Relaxed structures: LiH4WNS4

In LiH4WNS4, every Li atom was replaced by Na or K. Each began in the structure of LiH4WNS4, and the atoms and the lattice relaxed within its symmetry.

LiH4WNS4 (I-4), relaxed in HSE06+D3 (VASP):
{"group": "I-4", "cell": {"a": 7.973, "c": 5.922}, "sites": [["H", "8g", 0.0371, 0.4004, 0.6525], ["Li", "2a", 0, 0, 0], ["N", "2d", 0, 0.5, 0.75], ["S", "8g", 0.1184, 0.812, 0.2842], ["W", "2b", 0, 0, 0.5]]}

LiH4WNS4 (I-4), relaxed in LDA (VASP):
{"group": "I-4", "cell": {"a": 7.648, "c": 5.807}, "sites": [["H", "8g", 0.0403, 0.394, 0.6496], ["Li", "2a", 0, 0, 0], ["N", "2d", 0, 0.5, 0.75], ["S", "8g", 0.1207, 0.8003, 0.2813], ["W", "2b", 0, 0, 0.5]]}

LiH4WNS4 (I-4), relaxed in optPBE-vdW (VASP):
{"group": "I-4", "cell": {"a": 8.043, "c": 5.978}, "sites": [["H", "8g", 0.0371, 0.4003, 0.6524], ["Li", "2a", 0, 0, 0], ["N", "2d", 0, 0.5, 0.75], ["S", "8g", 0.118, 0.8103, 0.2829], ["W", "2b", 0, 0, 0.5]]}

LiH4WNS4 (I-4), relaxed in r2SCAN+rVV10 (VASP):
{"group": "I-4", "cell": {"a": 7.894, "c": 5.915}, "sites": [["H", "8g", 0.0385, 0.3994, 0.652], ["Li", "2a", 0, 0, 0], ["N", "2d", 0, 0.5, 0.75], ["S", "8g", 0.1189, 0.8081, 0.2829], ["W", "2b", 0, 0, 0.5]]}

LiH4WNS4 (I-4), relaxed in rev-vdW-DF2 (CP2K):
{"group": "I-4", "cell": {"a": 7.898, "c": 5.95}, "sites": [["H", "8g", 0.0383, 0.3979, 0.6514], ["Li", "2a", 0, 0, 0], ["N", "2d", 0, 0.5, 0.75], ["S", "8g", 0.1183, 0.8054, 0.284], ["W", "2b", 0, 0, 0.5]]}

NaH4WNS4 (I-4), unstable to distortion according to a learned potential, relaxed in rVV10 (our DFT code):
{"group": "I-4", "cell": {"a": 7.72, "c": 6.811}, "sites": [["H", "8g", 0.0438, 0.6031, 0.3347], ["N", "2c", 0, 0.5, 0.25], ["Na", "2a", 0, 0, 0], ["S", "8g", 0.129, 0.1998, 0.6846], ["W", "2b", 0, 0, 0.5]]}

NaH4WNS4 (I-4), unstable to distortion according to a learned potential, relaxed in r2SCAN+D3(BJ) (our DFT code):
{"group": "I-4", "cell": {"a": 7.72, "c": 6.764}, "sites": [["H", "8g", 0.0404, 0.603, 0.3347], ["N", "2c", 0, 0.5, 0.25], ["Na", "2a", 0, 0, 0], ["S", "8g", 0.1286, 0.1961, 0.6839], ["W", "2b", 0, 0, 0.5]]}

NaH4WNS4 (I-4), unstable to distortion according to a learned potential, relaxed in optPBE-vdW (VASP):
{"group": "I-4", "cell": {"a": 7.854, "c": 6.829}, "sites": [["H", "8g", 0.0409, 0.6019, 0.3346], ["N", "2c", 0, 0.5, 0.25], ["Na", "2a", 0, 0, 0], ["S", "8g", 0.1283, 0.1943, 0.6842], ["W", "2b", 0, 0, 0.5]]}

NaH4WNS4 (I-4), unstable to distortion according to a learned potential, relaxed in r2SCAN+rVV10 (VASP):
{"group": "I-4", "cell": {"a": 7.726, "c": 6.753}, "sites": [["H", "8g", 0.0405, 0.6032, 0.335], ["N", "2c", 0, 0.5, 0.25], ["Na", "2a", 0, 0, 0], ["S", "8g", 0.1285, 0.1963, 0.6843], ["W", "2b", 0, 0, 0.5]]}

KH4WNS4 (I-4), unstable to distortion according to a learned potential, relaxed in rVV10 (our DFT code):
{"group": "I-4", "cell": {"a": 7.377, "c": 7.904}, "sites": [["H", "8g", 0.0491, 0.6071, 0.3229], ["K", "2a", 0, 0, 0], ["N", "2c", 0, 0.5, 0.25], ["S", "8g", 0.1306, 0.2125, 0.658], ["W", "2b", 0, 0, 0.5]]}

KH4WNS4 (I-4), unstable to distortion according to a learned potential, relaxed in r2SCAN+D3(BJ) (our DFT code):
{"group": "I-4", "cell": {"a": 7.384, "c": 7.859}, "sites": [["H", "8g", 0.0458, 0.607, 0.3227], ["K", "2a", 0, 0, 0], ["N", "2c", 0, 0.5, 0.25], ["S", "8g", 0.1312, 0.2081, 0.6569], ["W", "2b", 0, 0, 0.5]]}

KH4WNS4 (I-4), unstable to distortion according to a learned potential, relaxed in LDA (VASP):
{"group": "I-4", "cell": {"a": 7.169, "c": 7.701}, "sites": [["H", "8g", 0.0505, 0.6121, 0.3246], ["K", "2a", 0, 0, 0], ["N", "2c", 0, 0.5, 0.25], ["S", "8g", 0.1307, 0.2166, 0.6599], ["W", "2b", 0, 0, 0.5]]}

KH4WNS4 (I-4), unstable to distortion according to a learned potential, relaxed in optPBE-vdW (VASP):
{"group": "I-4", "cell": {"a": 7.473, "c": 7.975}, "sites": [["H", "8g", 0.0467, 0.6063, 0.3223], ["K", "2a", 0, 0, 0], ["N", "2c", 0, 0.5, 0.25], ["S", "8g", 0.1311, 0.2078, 0.6561], ["W", "2b", 0, 0, 0.5]]}

KH4WNS4 (I-4), unstable to distortion according to a learned potential, relaxed in r2SCAN+rVV10 (VASP):
{"group": "I-4", "cell": {"a": 7.364, "c": 7.861}, "sites": [["H", "8g", 0.0463, 0.6075, 0.3229], ["K", "2a", 0, 0, 0], ["N", "2c", 0, 0.5, 0.25], ["S", "8g", 0.1309, 0.2095, 0.6568], ["W", "2b", 0, 0, 0.5]]}

KH4WNS4 (I-4), unstable to distortion according to a learned potential, relaxed in rev-vdW-DF2 (CP2K):
{"group": "I-4", "cell": {"a": 7.39, "c": 7.901}, "sites": [["H", "8g", 0.0467, 0.6086, 0.3234], ["K", "2a", 0, 0, 0], ["N", "2c", 0, 0.5, 0.25], ["S", "8g", 0.1297, 0.2111, 0.6571], ["W", "2b", 0, 0, 0.5]]}
